Computed properties of Hf2TaZr3GaBi2 (Amm2)

Hf2TaZr3GaBi2 was derived from Hf3Zr3GaBi2 (P-62m) by replacing 33.3% of the Hf by Ta in an ordered pattern.

The geometry is from r2SCAN (VASP, 450 eV cutoff) under symmetry constraints. Single-point runs followed with the hybrid HSE06 (VASP). Values from PBEsol (GPAW) and the machine-learned potential MACE-MPA-0 follow a separate relaxation.

Computing times, on virtual CPUs of a shared Intel Xeon server
Method | k-points | One run
r2SCAN (VASP) | 5×5×8 | not given
r2SCAN (GPAW) | 5×5×8 | 7.9 min on 8 CPUs
PBEsol (GPAW) | 5×5×8 | 4.5 min on 4 CPUs
SCAN (VASP) | 5×5×8 | not given
HSE06 (VASP) | 6×6×8 | not given
MACE-MPA-0 | n/a | under 1 s on 1 CPU
One run is the wall time to compute the 9-atom cell from scratch, at fixed geometry with those k-points, plus any analysis of its bands, orbitals and charges, which differs between methods. HSE06 (VASP) takes its exact exchange from every second k-point along each axis.

HSE06 tends to make a metal's bands too wide and its moments too large, so a GGA is often nearer to measurement. The density of states is a broadened average over interpolated bands, and can be 20% or more from the value at the Fermi level itself.

Orthorhombic, Amm2 (No. 38), with a = 3.982 Å, b = 13.050 Å, c = 7.561 Å
Ga 2b (1/2, 0, 0.003)
Zr 2b (1/2, 0, 0.603), 4e (1/2, 0.1931, 0.199)
Ta 2a (0, 0, 0.232)
Hf 4d (0, 0.3826, 0.382)
Bi 4d (0, 0.1658, 0.499)

At 0 K, MACE-MPA-0 finds no imaginary vibration in a supercell of 18 atoms. Its r2SCAN energy of mixing from Hf3Zr3GaBi2 and Ta3Zr3GaBi2 in the P-62m structure is −7 meV/atom.

Property | Method and value
Formation energy (eV/atom) | r2SCAN gives −0.394, PBEsol gives −0.369, MACE-MPA-0 gives −0.297
Volume per atom (Å³) | r2SCAN gives 21.83, PBEsol gives 21.32, MACE-MPA-0 gives 21.80
Bulk modulus (GPa) | MACE-MPA-0 gives 106
Density of states within 0.4 eV of E_F (states/eV per atom) | r2SCAN gives 0.57, HSE06 gives 0.42, PBEsol gives 0.62

It has no band gap in r2SCAN, and the states at the Fermi level are mainly Zr d and Hf d. It has none in HSE06 either.